Relaxed structures: Ba3Nb2O8

Shear strain was applied to Ba3Nb2O8 between [0001] and [1-100]. The strain is the decrease of the right angle between them, in hundredths of a radian. Only the atoms relaxed in the strained cells.

Ba3Nb2O8 (R-3m), +1.8% shear strain between [0001] and [1-100], relaxed in PBEsol (Quantum ESPRESSO):
{"group": "C2/m", "cell": {"a": 10.422, "b": 6.017, "c": 7.843, "beta": 115.26}, "sites": [["Ba", "2a", 0, 0, 0], ["Ba", "4i", 0.1975, 0, 0.5984], ["Nb", "4i", 0.094, 0.5, 0.7827], ["O", "4i", 0.1768, 0.5, 0.0414], ["O", "4i", 0.234, 0.5, 0.6965], ["O", "8j", 0.0163, 0.2475, 0.3048]]}

Ba3Nb2O8 (R-3m), +3.6% shear strain between [0001] and [1-100], relaxed in PBEsol (Quantum ESPRESSO):
{"group": "C2/m", "cell": {"a": 10.423, "b": 6.017, "c": 7.787, "beta": 114.42}, "sites": [["Ba", "2a", 0, 0, 0], ["Ba", "4i", 0.1956, 0, 0.5983], ["Nb", "4i", 0.0938, 0.5, 0.7831], ["O", "4i", 0.1733, 0.5, 0.0419], ["O", "4i", 0.2352, 0.5, 0.6975], ["O", "8j", 0.0142, 0.2463, 0.3049]]}

Ba3Nb2O8 (R-3m), +5.4% shear strain between [0001] and [1-100], relaxed in PBEsol (Quantum ESPRESSO):
{"group": "C2/m", "cell": {"a": 10.425, "b": 6.017, "c": 7.732, "beta": 113.57}, "sites": [["Ba", "2a", 0, 0, 0], ["Ba", "4i", 0.1938, 0, 0.5983], ["Nb", "4i", 0.0935, 0.5, 0.7837], ["O", "4i", 0.17, 0.5, 0.0427], ["O", "4i", 0.236, 0.5, 0.6985], ["O", "8j", 0.0122, 0.2453, 0.3047]]}
